Relaxed structures: Ti2GeN

In Ti2GeN, every N atom was replaced by C or O. Each began in the structure of Ti2GeN, and the atoms and the lattice relaxed within its symmetry.

Ti2GeN (R-3m), relaxed in vdW-DF3-opt2 (Quantum ESPRESSO):
{"group": "R-3m", "cell": {"a": 3.024, "c": 19.438}, "sites": [["Ge", "3a", 0, 0, 0], ["N", "3b", 0, 0, 0.5], ["Ti", "6c", 0, 0, 0.2247]]}

Ti2GeN (R-3m), relaxed in vdW-DF3-opt1 (Quantum ESPRESSO):
{"group": "R-3m", "cell": {"a": 3.02, "c": 19.403}, "sites": [["Ge", "3a", 0, 0, 0], ["N", "3b", 0, 0, 0.5], ["Ti", "6c", 0, 0, 0.2246]]}

Ti2GeN (R-3m), relaxed in r2SCAN+D3(BJ)-ATM (our DFT code):
{"group": "R-3m", "cell": {"a": 3.021, "c": 19.467}, "sites": [["Ge", "3a", 0, 0, 0], ["N", "3b", 0, 0, 0.5], ["Ti", "6c", 0, 0, 0.2246]]}

Ti2GeC (R-3m), relaxed in vdW-DF3-opt2 (Quantum ESPRESSO):
{"group": "R-3m", "cell": {"a": 3.077, "c": 19.399}, "sites": [["C", "3b", 0, 0, 0.5], ["Ge", "3a", 0, 0, 0], ["Ti", "6c", 0, 0, 0.226]]}

Ti2GeC (R-3m), relaxed in vdW-DF3-opt1 (Quantum ESPRESSO):
{"group": "R-3m", "cell": {"a": 3.072, "c": 19.383}, "sites": [["C", "3b", 0, 0, 0.5], ["Ge", "3a", 0, 0, 0], ["Ti", "6c", 0, 0, 0.2259]]}

Ti2GeC (R-3m), relaxed in r2SCAN+D3(BJ)-ATM (our DFT code):
{"group": "R-3m", "cell": {"a": 3.08, "c": 19.404}, "sites": [["C", "3b", 0, 0, 0.5], ["Ge", "3a", 0, 0, 0], ["Ti", "6c", 0, 0, 0.2258]]}

Ti2GeC (R-3m), relaxed in HSE06 (our DFT code):
{"group": "R-3m", "cell": {"a": 3.061, "c": 19.579}, "sites": [["C", "3b", 0, 0, 0.5], ["Ge", "3a", 0, 0, 0], ["Ti", "6c", 0, 0, 0.2251]]}

Ti2GeO (R-3m), unstable to distortion according to a learned potential, relaxed in PBEsol (our DFT code):
{"group": "R-3m", "cell": {"a": 2.891, "c": 20.675}, "sites": [["Ge", "3a", 0, 0, 0], ["O", "3b", 0, 0, 0.5], ["Ti", "6c", 0, 0, 0.2296]]}

Ti2GeO (R-3m), unstable to distortion according to a learned potential, relaxed in HSE06 (our DFT code):
{"group": "R-3m", "cell": {"a": 2.866, "c": 21.135}, "sites": [["Ge", "3a", 0, 0, 0], ["O", "3b", 0, 0, 0.5], ["Ti", "6c", 0, 0, 0.2305]]}
